Relaxed structures: Sn3PbO4

One point defect at a time was put into a sheet of Sn3PbO4: Sn vacancy (site 1 of 2); Sn vacancy (site 2 of 2); Pb vacancy. The perfect cell has 32 atoms. Its lattice was held, and the atoms relaxed.

A neutral Sn vacancy (site 1 of 2) in a sheet of Sn3PbO4, 32-atom cell, spin-polarized, relaxed in PBEsol:
31
Lattice="0 10.8129 0 -10.8129 0 0 0 0 15.384" pbc="T T F"
Pb -6.744 4.055 6.268
Pb -1.365 4.055 6.268
Sn -9.461 1.324 6.542
Sn -9.461 6.786 6.542
Pb -6.717 9.461 6.563
Pb -1.392 9.461 6.563
Sn -4.055 1.271 6.83
Sn -4.055 6.839 6.83
O -5.548 2.516 7.423
O -2.561 2.516 7.423
O -5.548 5.593 7.423
O -2.561 5.593 7.423
O -10.753 2.711 7.597
O -8.169 2.711 7.597
O -10.753 5.398 7.597
O -8.169 5.398 7.597
O -10.799 0.037 7.759
O -8.123 0.037 7.759
O -10.799 8.073 7.759
O -8.123 8.073 7.759
O -5.359 8.128 7.943
O -2.751 8.128 7.943
O -5.359 10.795 7.943
O -2.751 10.795 7.943
Sn -6.801 1.491 8.802
Sn -1.309 1.491 8.802
Sn -9.461 4.055 8.764
Sn -6.801 6.619 8.802
Sn -1.309 6.619 8.802
Sn -9.461 9.461 8.909
Sn -4.055 9.461 9.111

A neutral Sn vacancy (site 2 of 2) in a sheet of Sn3PbO4, 32-atom cell, relaxed in PBEsol:
31
Lattice="0 10.8129 0 -10.8129 0 0 0 0 15.384" pbc="T T F"
Pb -1.205 9.305 6.099
Pb -1.392 4.117 6.502
Pb -6.828 9.495 6.501
O -2.817 0.104 6.605
Sn -9.639 1.206 6.647
Sn -3.916 6.928 6.649
Sn -9.186 6.475 6.713
Pb -6.663 3.954 6.767
O -10.604 7.893 7.505
O -0.27 2.414 7.743
O -2.535 5.701 7.705
O -5.127 8.373 7.744
O -2.527 8.375 7.73
O -8.413 10.638 7.704
O -0.275 10.628 7.728
O -5.658 0.181 7.768
O -8.341 2.517 7.755
O -2.891 2.947 7.767
O -10.633 5.218 7.821
O -5.226 5.632 7.758
O -7.929 7.923 7.819
Sn -1.888 1.191 8.139
Sn -3.903 9.99 8.142
O -7.985 5.276 8.151
O -5.749 3.039 8.53
Sn -1.18 6.847 8.853
Sn -9.557 9.281 8.852
Sn -9.471 3.884 9.036
Sn -6.593 6.765 9.035
Sn -6.897 1.342 9.073
Sn -4.052 4.186 9.074

A neutral Pb vacancy in a sheet of Sn3PbO4, 32-atom cell, relaxed in PBEsol:
31
Lattice="0 10.8129 0 -10.8129 0 0 0 0 15.384" pbc="T T F"
Sn -9.305 1.199 6.254
Pb -1.254 9.591 6.446
Pb -6.874 3.922 6.456
O -0.047 2.77 6.609
Sn -9.488 6.805 6.648
Pb -6.484 9.163 6.57
Sn -4.11 1.369 6.653
Sn -4.007 6.699 6.901
O -7.942 10.629 7.519
O -10.604 0.281 7.698
O -2.46 0.308 7.717
O -8.384 2.477 7.718
O -5.633 2.489 7.706
O -2.962 2.861 7.728
O -8.398 5.148 7.714
O -10.625 8.341 7.675
O -5.578 5.269 7.759
O -0.135 5.669 7.76
O -7.987 7.859 7.837
O -2.591 8.291 7.753
O -5.171 10.661 7.826
Sn -1.193 1.874 8.121
Sn -9.97 3.891 8.141
O -5.262 7.938 8.199
O -3.022 5.734 8.442
Sn -9.321 9.542 8.84
Sn -6.847 1.18 8.851
Sn -4.188 4.048 9.041
Sn -6.785 6.558 9.047
Sn -1.346 6.913 9.039
Sn -3.894 9.459 9.051
